Relaxed structures: CrF5

In CrF5, one F atom in 30 (site 2 of 3) was replaced by O, S or Cl. All runs used one cell of 36 atoms, in which the atoms and the lattice relaxed.

CrF5 (C2/c), spin-polarized, relaxed in r2SCAN+rVV10:
{"group": "C2/c", "cell": {"a": 9.217, "b": 4.768, "c": 6.98, "beta": 112.02}, "sites": [["Cr", "4a", 0, 0, 0], ["F", "4e", 0, 0.1533, 0.75], ["F", "8f", 0.0924, 0.2984, 0.4628], ["F", "8f", 0.1811, 0.1455, 0.1305]]}

CrF5 (C2/c), spin-polarized, relaxed in rVV10:
{"group": "C2/c", "cell": {"a": 9.336, "b": 4.86, "c": 7.103, "beta": 112.0}, "sites": [["Cr", "4a", 0, 0, 0], ["F", "4e", 0, 0.1522, 0.75], ["F", "8f", 0.0926, 0.2979, 0.4639], ["F", "8f", 0.1816, 0.1459, 0.13]]}

Cl substituting for F (site 2 of 3) in CrF5 (C2/c), 1 in 30, spin-polarized, relaxed in r2SCAN+rVV10:
36
Lattice="-2.9655 0.033 6.3543 4.6977 7.4322 0.3011 -4.6149 7.3764 -0.1885" pbc="T T T"
Cr -4.516 7.391 -0.179
Cr 0.019 9.996 0.098
F -0.986 3.36 0.202
F -0.922 8.552 0.284
F -0.767 13.387 0.313
F -3.238 6.727 0.757
F 1.266 4.105 0.932
F 1.315 9.277 0.986
F -0.702 0.727 1.586
F -0.779 5.513 1.605
F -0.709 10.696 1.679
F -2.799 4.117 2.28
F -2.74 9.266 2.357
F 1.943 6.754 2.63
F -0.532 3.4 3.028
Cr -6.039 7.398 2.989
F -0.523 8.526 3.1
F -0.424 13.381 3.089
Cr -1.509 4.817 3.173
F -2.447 6.266 3.346
Cr -1.462 9.97 3.269
F -2.374 1.453 3.364
F -2.403 11.409 3.429
F -4.744 8.065 3.906
F -0.243 5.543 4.104
F -0.165 10.65 4.171
F -2.264 4.111 4.768
F -2.219 9.29 4.852
F -2.06 14.123 4.906
F -4.285 5.546 5.463
F -4.231 10.702 5.531
F 0.544 8.178 5.751
F -6.54 8.861 5.992
Cl -1.83 6.637 6.171
F -1.975 11.441 6.259
Cr -2.995 4.817 6.359

Cl substituting for F (site 2 of 3) in CrF5 (C2/c), 1 in 30, spin-polarized, relaxed in rVV10:
36
Lattice="-3.0196 0.0376 6.4652 4.7354 7.5409 0.2889 -4.6724 7.497 -0.1746" pbc="T T T"
Cr -4.576 7.516 -0.166
Cr 0.003 10.139 0.1
F -0.995 3.424 0.207
F -0.938 8.662 0.287
F -0.799 13.592 0.314
F -3.271 6.834 0.775
F 1.272 4.16 0.94
F 1.327 9.415 1
F -0.711 0.737 1.615
F -0.78 5.618 1.634
F -0.74 10.848 1.706
F -2.847 4.197 2.327
F -2.808 9.4 2.403
F 1.925 6.851 2.655
F -0.553 3.462 3.087
Cr -6.129 7.522 3.056
F -0.464 13.59 3.148
Cr -1.532 4.91 3.225
F -0.554 8.644 3.155
Cr -1.505 10.113 3.326
F -2.409 1.485 3.416
F -2.479 6.386 3.408
F -2.455 11.579 3.482
F -4.809 8.203 3.982
F -0.247 5.642 4.178
F -0.188 10.812 4.239
F -2.32 4.194 4.854
F -2.273 9.425 4.939
F -2.132 14.347 4.986
F -4.365 5.638 5.578
F -4.33 10.859 5.636
F 0.497 8.303 5.838
F -1.978 1.521 6.288
Cl -1.871 6.735 6.287
F -2.043 11.619 6.365
Cr -3.042 4.914 6.467
